Mg2Pd3Sb (P-3m1)

The starting structure is a calculated one from the Alexandria database (agm005724599).

How was it computed?
r2SCAN: meta-GGA DFT (VASP), gave the structure
PBEsol: plane-wave DFT (VASP), relaxed for itself
PET-OMat-S: machine-learned potential, relaxed for itself

Computing times, on virtual CPUs of a shared AMD EPYC server
Method | k-points | One run
r2SCAN (VASP) | 9×9×3 | 3.4 min on 2 CPUs
PBEsol (VASP) | 9×9×3 | 3.1 min on 1 CPU
PET-OMat-S | n/a | under 1 s on 1 CPU
One run is the wall time to compute the 12-atom cell from scratch, at fixed geometry with those k-points, plus any analysis of its bands, orbitals and charges, which differs between methods.

The density of states is a broadened average over interpolated bands, and can be 20% or more from the value at the Fermi level itself.

Where are the atoms?
The crystal is trigonal (P-3m1). Its primitive cell in fractional coordinates:
a, b, c = 4.534, 4.534, 11.177 Å; α, β, γ = 90°, 90°, 120°
Mg 0 0 0
Mg 0 0 0.5
Mg 0.3333 0.6667 0.1614
Mg 0.6667 0.3333 0.8386
Pd 0 0 0.2474
Pd 0 0 0.7526
Pd 0.3333 0.6667 0.4205
Pd 0.6667 0.3333 0.5795
Pd 0.3333 0.6667 0.9193
Pd 0.6667 0.3333 0.0807
Sb 0.3333 0.6667 0.6725
Sb 0.6667 0.3333 0.3275

What does the calculation predict?
Formation energy (eV/atom): r2SCAN gives −0.651, PBEsol gives −0.649, PET-OMat-S gives −0.643
Volume per atom (Å³): r2SCAN gives 16.59, PBEsol gives 16.36, PET-OMat-S gives 17.06
Bulk modulus (GPa): PBEsol gives 117, PET-OMat-S gives 101
Density of states within 0.4 eV of E_F (states/eV per atom): r2SCAN gives 0.32, PBEsol gives 0.35
Shear modulus (GPa): PBEsol gives 35, PET-OMat-S gives 29
Debye temperature from elasticity (K): PBEsol gives 271, PET-OMat-S gives 249
Highest phonon at Γ (cm⁻¹): PBEsol gives 272, PET-OMat-S gives 257

It has no band gap in r2SCAN.

What is known of its stability?
At 0 K, PBEsol finds no imaginary vibration at the zone centre.